Relaxed structures from a DFT study of As on Ca's site in CaF2 (Fm-3m)

They can include metastable forms and reference structures, such as a clean host or a free molecule. Learned potentials proposed many of the starting structures, and made any amorphous part.

A periodic cell (AsCa19F40, charge -5), relaxed in r2SCAN:
60
Lattice="-2.7192 5.4383 8.1575 8.1575 5.4383 2.7192 -8.1575 5.4383 -2.7192" pbc="T T T"
F -3.952 6.827 -1.245
F -6.575 6.997 -1.166
Ca -2.506 8.367 -0.126
Ca -2.723 2.653 -0.033
Ca -5.417 5.476 0.01
Ca 0.039 5.435 0.123
F -4.119 4.036 1.278
F -1.408 4.092 1.257
F -1.434 6.812 1.257
F -4.119 6.873 1.319
F 4.008 4.314 1.45
F -4.111 9.544 1.388
F 1.319 4.096 1.529
F -6.781 6.783 1.467
F 1.157 6.728 1.585
F 3.711 7.01 1.572
F -1.503 9.343 1.69
F 1.616 9.303 1.68
Ca -2.718 5.473 2.563
Ca 0.018 2.67 2.795
Ca 2.645 5.495 2.823
Ca -5.476 8.194 2.809
Ca -2.672 10.857 2.766
Ca 0.013 8.22 2.86
F -8.506 8.556 3.103
F -1.365 4.134 3.819
F -4.03 6.765 3.868
F -1.38 6.759 3.9
F -4.001 9.491 4.096
F -3.95 12.206 4.074
F 1.388 4.12 4.151
F 1.338 6.823 4.231
F 4.028 6.78 4.176
F -6.629 9.636 4.225
F 1.357 9.587 4.228
F -1.327 12.156 4.168
F 6.62 6.986 4.312
F -1.357 9.523 4.319
Ca -2.672 13.693 5.442
Ca -0.169 5.385 5.509
Ca -2.73 7.924 5.524
Ca -5.252 10.929 5.538
Ca 2.713 8.143 5.558
Ca -0.016 10.941 5.616
F -4.914 7.501 6.061
F -0.622 7.493 6.197
F 4.177 9.546 6.528
F -3.846 9.56 6.83
F 1.409 9.58 6.804
F -6.649 9.659 6.842
F 1.557 6.738 6.94
F -3.874 12.17 6.863
F 1.419 12.222 6.92
As -2.759 5.16 7.035
F -1.214 9.667 7.102
F -1.342 12.199 7.055
Ca 2.933 10.794 8.13
Ca -0.016 13.744 8.114
Ca 0.169 8.179 8.214
F 3.095 8.515 8.466

A periodic cell (AsCa19F40, charge -5), relaxed in r2SCAN:
60
Lattice="-2.7192 5.4383 8.1575 8.1575 5.4383 2.7192 -8.1575 5.4383 -2.7192" pbc="T T T"
F -3.943 4.14 -1.279
F -3.946 6.747 -1.273
F -6.577 6.982 -1.149
Ca -2.58 2.52 -0.114
Ca -2.58 8.357 -0.114
Ca -5.421 5.435 0.006
Ca 0.054 5.436 0.134
F -1.415 6.806 1.246
F -4.105 4 1.275
F -1.401 4.066 1.262
F -4.114 6.869 1.281
F -4.14 9.541 1.427
F 3.881 4.143 1.499
F 3.872 6.738 1.506
F -6.808 6.764 1.459
F 1.257 4.108 1.576
F 1.234 6.742 1.603
F 1.588 9.315 1.565
F -1.552 9.317 1.702
Ca -2.723 5.438 2.539
Ca 0.002 2.666 2.812
Ca -5.437 8.177 2.822
Ca 0.006 8.21 2.818
Ca -2.683 10.875 2.792
Ca 2.628 5.437 2.862
F -8.815 8.812 3.45
F -4.021 6.745 3.826
F -1.386 4.126 3.877
F -1.382 6.747 3.871
F 4.017 6.768 4.148
F -3.982 9.527 4.088
F -3.982 12.231 4.086
F 1.319 4.074 4.221
F 1.324 6.801 4.23
F -6.623 9.617 4.194
F 1.356 9.553 4.182
F -1.358 9.526 4.285
F -1.363 12.229 4.295
F 6.599 6.997 4.426
Ca -0.18 5.44 5.519
Ca -2.79 7.939 5.476
Ca 2.716 8.136 5.545
Ca -5.26 10.881 5.547
Ca -2.789 13.824 5.471
Ca -0.057 10.877 5.606
F -5.124 7.766 5.763
F -0.657 7.505 6.16
F 4.13 9.578 6.544
F 1.365 9.544 6.792
F -3.836 12.2 6.845
F 1.373 12.209 6.781
F 1.525 6.707 6.927
F -3.853 9.554 6.855
As -3.09 5.428 7.108
F -1.257 9.618 7.109
F -1.231 12.131 7.141
Ca 2.772 10.879 8.119
Ca 0.129 8.125 8.197
Ca 0.155 13.635 8.193
F 3.045 8.553 8.485

A periodic cell (AsCa38F78, charge +3), relaxed in r2SCAN:
117
Lattice="-8.1575 5.4383 8.1575 -8.1575 -8.1575 5.4383 8.1575 5.4383 8.1575" pbc="T T T"
F -1.194 -0.798 1.23
Ca -2.797 0.155 2.806
F 1.345 1.375 3.84
F -1.359 -1.362 3.943
F -4.033 -4.009 4.024
F -4.072 -1.301 4.086
F -4.123 1.435 4.13
F -1.383 1.409 4.154
Ca -5.369 -5.328 5.299
Ca -2.717 -2.692 5.446
Ca -5.435 -0.013 5.436
Ca -0.022 0.008 5.383
Ca 2.681 2.725 5.381
Ca -2.746 2.77 5.47
F -7.247 -7.48 6.328
F 1.332 1.364 6.673
F -6.809 -4.267 6.772
F -4.077 -4.068 6.755
F -4.076 -1.369 6.8
F -1.339 -1.37 6.8
F -6.807 -1.349 6.797
F -4.04 1.307 6.81
F -1.358 1.358 6.798
F -6.797 1.511 6.814
F -4.248 4.071 6.814
F -1.399 4.103 6.814
F 1.419 4.088 6.782
F 4.232 4.054 6.756
Ca -5.478 -2.73 8.115
Ca 0.002 2.741 8.109
Ca -8.29 -5.306 8.231
Ca -8.141 0.028 8.168
Ca -2.662 -0.031 8.155
Ca -5.279 2.531 8.186
As -8.157 4.947 8.159
Ca -2.764 5.431 8.151
Ca 2.76 5.438 8.17
F -7.235 3.725 9.065
F 1.409 1.409 9.423
F -4.125 -4.094 9.457
F -6.833 -4.046 9.515
F -4.101 -1.383 9.486
F -9.489 -1.251 9.528
F -6.783 -1.339 9.518
F -1.313 1.363 9.496
F -9.503 1.556 9.52
F -4.236 4.031 9.543
F -1.423 4.056 9.506
F 1.397 4.09 9.484
F 4.248 4.093 9.503
F -9.559 -3.989 9.565
F -6.728 1.345 9.598
F -4.005 1.286 9.552
F -1.343 -1.373 9.692
Ca -2.847 -2.732 10.734
Ca 0.135 0.11 10.777
Ca 2.75 2.789 10.848
Ca -0.012 5.376 10.832
Ca -8.146 -2.673 10.905
Ca -10.846 0.024 10.885
Ca -5.395 -0.043 10.924
Ca -2.682 2.646 10.898
Ca -8.14 2.544 11.049
Ca -5.314 5.422 10.995
F -6.783 4.053 12.061
F -12.155 -1.334 12.222
F -1.342 1.117 12.239
F 1.386 1.491 12.187
F -4.052 4.041 12.245
F -1.352 3.976 12.233
F 1.365 4.109 12.23
F -1.386 6.722 12.172
F -4.064 6.795 12.242
F 1.353 6.753 12.211
F -9.484 -1.357 12.255
F -6.712 -1.375 12.265
F -3.852 -1.368 12.251
F -9.514 1.326 12.314
F -6.781 1.302 12.323
F -4.084 1.36 12.27
F -0.899 -2.033 12.707
Ca -0.023 7.97 13.448
Ca -5.442 2.704 13.627
Ca 0.014 2.712 13.59
Ca -2.71 5.383 13.583
Ca -8.164 -0.048 13.667
Ca -2.786 0.104 13.73
F -12.461 -1.36 14.934
F -6.83 4.076 14.858
F -4.085 4.084 14.938
F -4.133 6.776 14.895
F -1.408 6.798 14.913
F -9.616 -1.387 14.953
F -6.829 -1.376 14.974
F -4.161 -1.331 14.982
F -9.529 1.354 15.034
F -6.823 1.367 15.039
F -4.112 1.402 15.016
F -1.377 1.505 14.967
F -1.331 4.14 14.961
F -1.513 -1.106 15.119
F -0.934 9.181 15.402
Ca -5.471 5.436 16.232
Ca -10.921 -0.014 16.28
Ca -8.166 2.711 16.343
Ca -2.716 2.8 16.334
Ca -2.875 7.993 16.29
Ca -5.471 0.034 16.356
F -6.793 4.087 17.562
F -4.054 4.162 17.644
F -4.085 1.423 17.688
F -4.105 6.776 17.664
F -9.557 1.304 17.837
F -6.823 1.352 17.844
Ca -5.364 2.865 18.949
F -6.637 4.33 20.214
F -6.961 1.917 20.53

A periodic cell (AsCa38F78, charge +1), relaxed in r2SCAN:
117
Lattice="-8.1575 5.4383 8.1575 -8.1575 -8.1575 5.4383 8.1575 5.4383 8.1575" pbc="T T T"
F -1.256 -1.27 1.257
Ca -2.729 0.011 2.73
F -1.364 -1.364 4.029
F 1.365 1.363 4.046
F -4.082 -4.084 4.083
F -4.076 -1.356 4.077
F -4.076 1.357 4.076
F -1.363 1.364 4.052
Ca -5.44 -5.439 5.439
Ca -2.722 -2.722 5.442
Ca -5.44 -0.006 5.434
Ca 0.002 -0.001 5.423
Ca -2.722 2.724 5.433
Ca 2.722 2.723 5.432
F -6.862 -6.876 6.736
F -6.794 -4.107 6.798
F -4.084 -4.082 6.798
F -6.806 -1.353 6.799
F -4.079 -1.36 6.795
F -1.353 -1.361 6.79
F -6.793 1.403 6.793
F -4.082 1.36 6.798
F -1.359 1.358 6.779
F 1.36 1.359 6.78
F -4.133 4.072 6.793
F -1.374 4.081 6.796
F 1.377 4.082 6.795
F 4.132 4.073 6.794
F -6.904 4.167 6.901
Ca -2.714 -0.001 8.149
Ca 0 2.718 8.149
Ca -8.158 -5.434 8.157
Ca -5.442 -2.714 8.157
Ca -8.157 0.016 8.159
Ca -5.417 2.696 8.156
As -8.157 5.368 8.157
Ca -2.736 5.436 8.157
Ca 2.736 5.437 8.16
F -6.903 4.166 9.412
F -9.513 -4.076 9.513
F -6.801 -4.076 9.513
F -4.076 -4.069 9.518
F -4.077 -1.357 9.519
F -1.363 -1.36 9.538
F -9.516 -1.337 9.518
F -6.797 -1.336 9.516
F -9.52 1.409 9.525
F -6.795 1.41 9.526
F -4.08 1.36 9.509
F -1.357 1.353 9.515
F 1.358 1.353 9.512
F -4.133 4.07 9.522
F -1.376 4.073 9.511
F 1.374 4.074 9.513
F 4.132 4.071 9.521
Ca -8.156 -2.711 10.879
Ca -2.73 -2.707 10.863
Ca -10.879 0.003 10.882
Ca -5.435 0.004 10.882
Ca 0.001 -0.002 10.871
Ca -8.158 2.698 10.905
Ca -2.722 2.71 10.877
Ca 2.722 2.712 10.876
Ca -5.427 5.447 10.888
Ca -0.001 5.424 10.871
F -12.265 -1.358 12.233
F -9.526 -1.36 12.241
F -6.786 -1.36 12.244
F -4.05 -1.359 12.231
F -1.361 1.324 12.23
F 1.362 1.327 12.232
F -9.514 1.359 12.245
F -6.802 1.359 12.244
F -4.077 1.354 12.243
F -6.793 4.073 12.189
F -4.082 4.08 12.233
F -1.363 4.06 12.237
F 1.36 4.061 12.234
F -4.081 6.794 12.235
F -1.357 6.792 12.237
F 1.354 6.792 12.239
F -1.298 -1.436 12.296
Ca -8.158 -0.008 13.612
Ca -2.717 -0.001 13.597
Ca -5.435 2.714 13.601
Ca 0 2.707 13.596
Ca -2.719 5.431 13.593
Ca -0.001 8.131 13.574
F -1.299 -1.432 14.897
F -6.804 4.075 14.947
F -12.266 -1.358 14.959
F -9.531 -1.367 14.959
F -6.787 -1.366 14.959
F -4.05 -1.357 14.962
F -1.362 1.333 14.958
F -9.519 1.358 14.977
F -6.797 1.358 14.98
F -4.072 1.354 14.955
F -4.078 4.077 14.955
F -1.351 4.086 14.955
F -4.076 6.799 14.954
F -1.365 6.841 14.953
F -1.253 9.604 15.057
Ca -10.881 0 16.32
Ca -5.435 -0.001 16.321
Ca -8.159 2.718 16.325
Ca -2.714 2.724 16.315
Ca -5.443 5.437 16.306
Ca -2.74 8.134 16.315
F -9.521 1.352 17.729
F -6.796 1.351 17.726
F -4.082 1.369 17.678
F -6.794 4.077 17.694
F -4.08 4.08 17.675
F -4.078 6.797 17.669
Ca -5.428 2.731 19.021
F -6.855 4.005 20.448

A periodic cell (AsCa38F78, charge -1), relaxed in r2SCAN:
117
Lattice="-8.1575 5.4383 8.1575 -8.1575 -8.1575 5.4383 8.1575 5.4383 8.1575" pbc="T T T"
F -1.516 -1.519 1.498
Ca -2.68 -0.001 2.692
F -4.066 -4.071 4.099
F -4.076 -1.355 4.089
F -1.348 -1.354 4.143
F -1.352 1.347 4.147
F 1.355 1.346 4.145
F -4.079 1.364 4.079
Ca -2.701 -2.706 5.444
Ca -5.429 0.008 5.44
Ca -2.71 2.711 5.438
Ca 2.713 2.71 5.437
Ca -5.41 -5.41 5.505
Ca 0.002 -0.004 5.467
F -4.058 -4.058 6.825
F -6.8 -4.008 6.791
F -4.078 -1.354 6.8
F -1.358 -1.364 6.838
F -6.792 -1.341 6.797
F -6.796 1.349 6.792
F -4.071 1.353 6.81
F -1.361 1.361 6.831
F 1.364 1.362 6.832
F -6.663 3.954 6.795
F -4.049 4.076 6.794
F -1.347 4.072 6.796
F 1.35 4.073 6.794
F 4.052 4.077 6.796
F -6.636 -6.639 6.938
Ca -8.157 -5.479 8.132
Ca -5.451 -2.716 8.159
Ca -8.156 -0.005 8.154
Ca -2.724 0.003 8.161
Ca -5.409 2.693 8.226
Ca 0.002 2.725 8.162
Ca -2.703 5.433 8.153
Ca 2.706 5.434 8.152
F -9.518 -4.088 9.516
F -6.796 -4.088 9.517
F -4.088 -4.08 9.515
F -9.513 -1.385 9.524
F -6.799 -1.385 9.522
F -4.094 -1.36 9.512
F -1.387 -1.329 9.51
F -9.516 1.286 9.517
F -6.796 1.286 9.517
F -1.358 1.373 9.522
F 1.362 1.372 9.519
F -4.005 4.076 9.519
F -1.34 4.078 9.521
F 1.342 4.079 9.523
F 4.008 4.078 9.516
F -4.058 1.34 9.552
F -6.64 3.919 9.652
Ca -2.752 -2.719 10.842
Ca 0.001 0.033 10.846
Ca -8.156 2.754 10.85
Ca -5.475 5.436 10.849
Ca -8.157 -2.735 10.869
Ca -10.866 -0.007 10.896
Ca -5.448 -0.006 10.895
Ca -2.715 2.727 10.899
Ca 2.719 2.727 10.899
Ca 0.001 5.437 10.87
F -12.213 -1.366 12.237
F -9.502 -1.364 12.236
F -6.811 -1.363 12.238
F -4.101 -1.364 12.233
F -1.487 -1.228 12.235
F -9.517 1.359 12.244
F -6.796 1.359 12.242
F -1.355 1.386 12.238
F 1.358 1.386 12.238
F -4.079 4.082 12.246
F -1.361 4.098 12.239
F 1.363 4.098 12.237
F -4.076 6.801 12.239
F -1.357 6.792 12.229
F 1.358 6.792 12.231
F -4.088 1.368 12.258
F -6.807 4.085 12.301
Ca -8.157 0.012 13.596
Ca -5.455 2.733 13.602
Ca 0.002 2.737 13.594
Ca -2.726 5.446 13.599
Ca 0 8.134 13.562
Ca -2.746 0.029 13.662
F -12.165 -1.365 14.946
F -4.149 -1.364 14.947
F -9.498 -1.357 14.955
F -6.815 -1.357 14.954
F -9.509 1.362 14.962
F -6.806 1.362 14.963
F -4.098 1.381 14.981
F -1.355 1.431 14.951
F -6.799 4.074 14.994
F -4.077 4.084 14.961
F -1.361 4.098 14.954
F -4.083 6.792 14.967
F -1.359 6.788 14.953
F -1.492 9.393 14.952
F -1.52 -1.199 15.093
Ca -10.877 -0.011 16.31
Ca -5.437 -0.01 16.31
Ca -2.705 2.723 16.317
Ca -5.431 5.44 16.318
Ca -8.157 2.718 16.366
Ca -2.745 8.132 16.384
F -9.546 1.334 17.657
F -6.77 1.333 17.656
F -4.068 1.359 17.673
F -6.769 4.108 17.668
F -4.063 4.078 17.669
F -4.096 6.778 17.712
Ca -5.404 2.717 18.999
F -6.667 4.211 20.39
As -8.156 2.722 20.642

A periodic cell (AsCa38F78, charge -3), relaxed in r2SCAN:
117
Lattice="-8.1575 5.4383 8.1575 -8.1575 -8.1575 5.4383 8.1575 5.4383 8.1575" pbc="T T T"
F -1.548 -1.553 1.516
Ca -2.694 -0.009 2.687
F -4.032 -4.041 4.1
F -4.081 -1.344 4.097
F -1.334 -1.347 4.12
F -4.076 1.37 4.088
F -1.351 1.351 4.143
F 1.378 1.359 4.145
Ca -5.453 -5.464 5.371
Ca -2.705 -2.703 5.415
Ca -5.438 0.025 5.449
Ca 0.023 0.017 5.437
Ca -2.717 2.72 5.445
Ca 2.779 2.742 5.462
F -6.582 3.887 6.674
F -4.08 -4.09 6.767
F -6.809 -4.015 6.81
F -6.778 -1.352 6.81
F -4.066 -1.365 6.802
F -1.355 -1.343 6.777
F -6.758 1.313 6.826
F -4.04 1.333 6.808
F -1.345 1.361 6.831
F 1.375 1.373 6.824
F -4.005 4.046 6.824
F -1.332 4.061 6.806
F 1.327 4.08 6.815
F 3.943 4.175 6.89
F -6.59 -6.609 6.96
Ca -8.137 -5.475 8.129
Ca -5.428 -2.741 8.141
Ca -8.118 -0.033 8.195
Ca -2.698 -0.014 8.181
Ca -5.407 2.702 8.188
Ca 0.012 2.713 8.174
Ca -2.671 5.405 8.183
F -1.362 -1.343 9.444
F -9.511 -4.099 9.525
F -6.789 -4.095 9.534
F -4.107 -4.069 9.469
F -9.498 -1.41 9.538
F -6.765 -1.414 9.535
F -4.07 -1.376 9.52
F -9.5 1.264 9.522
F -6.764 1.27 9.528
F -4.043 1.338 9.54
F -1.337 1.357 9.537
F 1.36 1.408 9.487
F -3.987 4.056 9.535
F -1.315 4.067 9.545
F 1.339 4.094 9.541
F 4 4.092 9.543
F -6.623 3.911 9.637
Ca -8.151 2.736 10.82
Ca -5.449 5.436 10.834
Ca -2.629 -2.808 10.854
Ca -8.145 -2.748 10.875
Ca 0.107 -0.076 10.863
Ca -10.915 -0.017 10.888
Ca -5.406 -0.025 10.894
Ca -2.684 2.712 10.905
Ca 2.715 2.678 10.899
Ca 0.016 5.458 10.893
F -1.544 -1.158 12.121
F -9.464 -1.373 12.228
F -6.805 -1.361 12.237
F -9.507 1.358 12.198
F -6.776 1.361 12.221
F -4.075 1.374 12.247
F -6.798 4.09 12.247
F -4.047 4.095 12.245
F 1.37 4.138 12.245
F -4.081 6.796 12.233
F -1.34 6.778 12.194
F -12.084 -1.457 12.318
F -4.117 -1.342 12.268
F -1.365 1.418 12.27
F 1.284 1.51 12.326
F -1.354 4.119 12.26
F 1.361 6.828 12.252
Ca -5.469 -2.691 13.636
Ca -8.157 0.016 13.558
Ca -2.719 0.01 13.641
Ca -5.425 2.75 13.568
Ca -0.02 2.759 13.63
Ca -2.694 5.518 13.623
Ca -0.084 8.253 13.579
F -2.298 8.583 14.032
F -9.52 1.356 14.842
F -9.476 -1.359 14.944
F -6.784 1.368 14.9
F -6.771 4.099 14.875
F -4.062 4.087 14.947
F -12.153 -1.384 14.954
F -6.822 -1.325 14.97
F -4.146 -1.345 14.974
F -4.089 1.385 14.968
F -1.356 1.416 14.973
F -1.366 4.078 14.983
F -1.247 6.677 15.043
F -4.103 6.772 14.989
F -1.514 -1.209 15.108
Ca -10.879 -0.008 16.307
Ca -5.437 0.019 16.328
Ca -8.149 2.723 16.251
Ca -2.71 2.711 16.319
Ca -5.421 5.441 16.349
Ca -2.69 8.183 16.262
F -9.488 1.389 17.415
F -6.823 4.055 17.434
F -6.773 1.359 17.584
F -4.023 4.064 17.63
F -4.073 1.369 17.691
F -4.048 6.824 17.665
Ca -5.507 2.818 19.017
F -5.83 5.037 19.453
As -8.138 2.73 20.552

A periodic cell (AsCa38F78, charge -2, atomic moments summing to 0.5 μB), relaxed in r2SCAN:
117
Lattice="-8.1575 5.4383 8.1575 -8.1575 -8.1575 5.4383 8.1575 5.4383 8.1575" pbc="T T T"
F -1.498 -1.507 1.454
Ca -2.68 -0.007 2.673
F -4.026 -4.041 4.093
F -4.066 -1.339 4.089
F -1.331 -1.346 4.105
F -4.064 1.372 4.08
F -1.343 1.355 4.112
F 1.377 1.355 4.115
Ca -5.414 -5.436 5.392
Ca -2.693 -2.703 5.415
Ca -5.419 0.023 5.444
Ca 0.026 0.008 5.428
Ca -2.705 2.715 5.439
Ca 2.758 2.723 5.449
F -6.638 3.969 6.714
F -4.06 -4.075 6.783
F -6.793 -4.023 6.802
F -4.054 -1.36 6.801
F -1.345 -1.35 6.793
F -6.769 -1.339 6.809
F -4.035 1.339 6.814
F -6.758 1.353 6.811
F -1.34 1.355 6.816
F 1.375 1.365 6.812
F -4.032 4.056 6.807
F -1.342 4.061 6.801
F 1.32 4.076 6.807
F -6.624 -6.646 6.893
F 3.917 4.156 6.864
Ca -8.132 -5.478 8.111
Ca -5.427 -2.737 8.142
Ca -8.118 -0.031 8.192
Ca -2.682 -0.019 8.18
Ca -5.396 2.703 8.189
Ca 0.017 2.716 8.162
Ca -2.658 5.411 8.183
Ca 2.694 5.463 8.193
F -9.5 -4.099 9.515
F -6.784 -4.098 9.521
F -4.091 -4.076 9.483
F -9.491 -1.398 9.538
F -6.762 -1.4 9.532
F -4.064 -1.378 9.514
F -1.345 -1.356 9.514
F -9.495 1.29 9.511
F -6.757 1.297 9.524
F -4.036 1.337 9.538
F -1.329 1.358 9.529
F 1.373 1.403 9.489
F -3.998 4.058 9.528
F -1.316 4.064 9.542
F 1.349 4.091 9.537
F 4.025 4.088 9.532
F -6.665 3.971 9.566
Ca -8.145 2.752 10.811
Ca -5.446 5.445 10.825
Ca -2.713 -2.794 10.857
Ca -8.138 -2.745 10.873
Ca -10.88 -0.007 10.888
Ca -5.406 -0.018 10.891
Ca 0.111 0.01 10.861
Ca -2.685 2.712 10.903
Ca 2.728 2.702 10.898
Ca 0.019 5.45 10.89
F -9.438 -1.369 12.234
F -6.776 -1.356 12.239
F -4.073 -1.351 12.25
F -1.459 -1.235 12.162
F -9.49 1.366 12.201
F -6.771 1.366 12.221
F -4.066 1.365 12.248
F -6.786 4.085 12.227
F -4.051 4.088 12.235
F 1.378 4.146 12.248
F -4.069 6.793 12.233
F -1.343 6.78 12.207
F 1.365 6.824 12.249
F -12.047 -1.446 12.302
F -1.351 1.38 12.251
F 1.302 1.531 12.308
F -1.35 4.1 12.256
Ca -8.143 0.015 13.565
Ca -2.715 0.008 13.637
Ca -5.42 2.743 13.57
Ca -0.007 2.758 13.626
Ca -2.702 5.48 13.615
Ca -0.061 8.158 13.585
F -2.16 8.712 14.184
F -9.509 1.354 14.868
F -6.773 1.366 14.926
F -6.768 4.093 14.886
F -4.06 4.079 14.948
F -12.155 -1.371 14.952
F -9.474 -1.358 14.953
F -6.812 -1.33 14.973
F -4.128 -1.341 14.971
F -1.456 -1.261 15.032
F -4.078 1.376 14.966
F -1.352 1.393 14.961
F -1.357 4.053 14.981
F -1.255 6.638 15.01
F -4.09 6.772 14.975
Ca -10.863 -0.002 16.312
Ca -5.436 0.022 16.338
Ca -8.141 2.719 16.253
Ca -2.698 2.711 16.317
Ca -5.424 5.433 16.339
Ca -2.714 8.154 16.294
F -9.464 1.404 17.482
F -6.83 4.036 17.488
F -4.02 4.075 17.635
F -6.778 1.369 17.661
F -4.063 1.373 17.686
F -4.06 6.809 17.676
Ca -5.404 2.812 19.015
F -5.9 4.956 19.547
As -8.117 2.732 20.73

A periodic cell (AsCa38F78, atomic moments summing to 0.6 μB), relaxed in r2SCAN:
117
Lattice="-8.1575 5.4383 8.1575 -8.1575 -8.1575 5.4383 8.1575 5.4383 8.1575" pbc="T T T"
F -1.53 -1.53 1.532
Ca -2.73 -0.039 2.745
F -1.372 1.368 4.05
F -4.072 -4.07 4.075
F -4.09 -1.358 4.094
F -4.091 1.358 4.085
F 1.349 1.356 4.145
F -1.355 -1.354 4.153
Ca -5.421 -5.42 5.432
Ca -5.45 0.016 5.442
Ca -0.004 0 5.448
Ca -2.73 2.719 5.429
Ca -2.721 -2.718 5.451
Ca 2.712 2.723 5.451
F -9.374 -6.943 6.758
F -4.072 -4.067 6.806
F -6.799 -4.009 6.793
F -1.365 -1.356 6.841
F -6.801 -1.311 6.8
F -4.084 -1.343 6.799
F -6.806 1.438 6.796
F -4.098 1.376 6.814
F -1.377 1.363 6.785
F 1.348 1.362 6.819
F -4.15 4.078 6.785
F -1.397 4.078 6.795
F 1.325 4.083 6.799
F 4.015 4.086 6.806
F -6.623 -6.623 6.969
Ca -8.117 -5.426 8.181
Ca -5.44 -2.705 8.154
Ca -8.165 -0.001 8.158
Ca -2.724 0.002 8.164
Ca -5.458 2.739 8.157
Ca -0.012 2.723 8.152
Ca 2.72 5.432 8.16
F -9.507 -4.081 9.521
F -6.784 -4.059 9.524
F -4.081 -4.084 9.51
F -9.516 -1.381 9.514
F -4.088 -1.354 9.517
F -6.796 -1.331 9.519
F -9.505 1.303 9.515
F -6.797 1.419 9.525
F -4.093 1.372 9.511
F -1.367 1.366 9.512
F 1.362 1.364 9.504
F -4.144 4.076 9.521
F -1.396 4.076 9.516
F 1.325 4.08 9.516
F 4.017 4.088 9.518
F -6.942 4.22 9.462
F -1.369 -1.352 9.561
Ca 0.041 0.012 10.847
Ca -2.733 -2.759 10.851
Ca -8.156 -2.715 10.878
Ca -10.87 -0.003 10.876
Ca -5.431 0.005 10.878
Ca -8.2 2.707 10.905
Ca -2.728 2.712 10.875
Ca 2.712 2.723 10.874
Ca -0.004 5.433 10.872
Ca -5.426 5.478 10.9
F -12.174 -1.369 12.232
F -9.484 -1.361 12.235
F -6.763 -1.358 12.236
F -4.013 -1.358 12.231
F -4.066 1.346 12.242
F -1.361 1.297 12.226
F -9.52 1.354 12.247
F -6.792 1.353 12.24
F 1.347 1.417 12.236
F -1.363 4.05 12.232
F -6.79 4.071 12.188
F -4.072 4.073 12.234
F 1.357 4.101 12.237
F -4.078 6.803 12.239
F -1.376 6.778 12.226
F 1.346 6.8 12.23
F -1.21 -1.51 12.283
Ca -10.879 -2.713 13.592
Ca -8.148 -0.004 13.598
Ca -2.696 -0.024 13.599
Ca -5.434 2.716 13.587
Ca 0.006 2.72 13.593
Ca -2.721 5.424 13.597
Ca -0.047 8.142 13.566
F -1.538 9.34 14.78
F -12.176 -1.367 14.944
F -4.061 1.343 14.938
F -9.508 1.357 14.93
F -6.794 4.075 14.909
F -4.087 6.787 14.943
F -9.486 -1.365 14.952
F -6.767 -1.359 14.956
F -4.018 -1.359 14.966
F -1.353 1.291 14.954
F -6.783 1.356 14.967
F -1.357 4.034 14.95
F -4.075 4.062 14.951
F -1.36 6.728 14.957
F 1.198 9.679 14.997
Ca -10.873 -0.004 16.298
Ca -5.43 0 16.321
Ca -8.156 2.719 16.302
Ca -2.708 2.704 16.308
Ca -5.438 5.438 16.298
Ca -2.739 8.14 16.318
As 0.004 10.871 16.309
F -9.508 1.363 17.604
F -6.804 4.073 17.596
F -6.787 1.35 17.706
F -4.069 1.365 17.666
F -4.068 4.079 17.655
F -4.087 6.79 17.675
Ca -5.426 2.763 19.002
F -6.627 4.249 20.218
